Computed properties of In4SeS3 (P-3m1)

In4SeS3 was built from Ga4SeS3 (P3m1; itself made from GaS by substitution) by replacing Ga by In, then rearranging the S and Se atoms into a pattern of space group P-3m1.

Method
We optimised the atoms and lattice with plane-wave r2SCAN+D3(BJ) in VASP, keeping the symmetry. We then ran the hybrid HSE06@PBE (GPAW) on the result. For comparison we relaxed it with PBE+D3(BJ) (GPAW).

Computing times, on virtual CPUs of a shared server
Method | k-points | One run
r2SCAN+D3(BJ) (VASP) | 8×8×1 | not given
r2SCAN+D3(BJ) (GPAW) | 8×8×1 | 27 min on 8 CPUs
PBE+D3(BJ) (GPAW) | 8×8×1 | 4.6 min on 6 CPUs
HSE06@PBE (GPAW) | 4×4×1 | 3.3 min on 6 CPUs
One run is the wall time to compute the 16-atom cell from scratch, at fixed geometry with those k-points, plus any analysis of its bands, orbitals and charges, which differs between methods.

The formation energy's elemental references include the S8 molecule.

Properties
Property | r2SCAN+D3(BJ) | HSE06@PBE | PBE+D3(BJ)
Band gap (eV) | 1.13 | 1.38 | 0.65
Formation energy (eV/atom) | −0.722 | n/a | −0.573
Volume per atom (Å³) | 27.24 | n/a | 26.87
Harmonic-mean electron mass (m_e) | 0.171 | n/a | n/a
Harmonic-mean hole mass (m_e) | 0.32 | n/a | n/a

In r2SCAN+D3(BJ) the gap is direct in this ordered cell; the conduction edge is mainly In s and S s. mBJ in the program VASP has no result, as it failed a test of convergence.

Stability
At 0 K, the machine-learned potential MACE-MPA-0+D3(BJ) finds no imaginary vibration in a supercell of 64 atoms.

Structure
Trigonal, P-3m1 (No. 164), with a = 3.908 Å, c = 32.950 Å
S 2d (1/3, 2/3, 0.0458), 2d (2/3, 1/3, 0.4541), 2d (1/3, 2/3, 0.2000)
Se 2d (2/3, 1/3, 0.2945)
In 2d (2/3, 1/3, 0.0805), 2d (1/3, 2/3, 0.4194), 2d (2/3, 1/3, 0.1653), 2d (1/3, 2/3, 0.3348)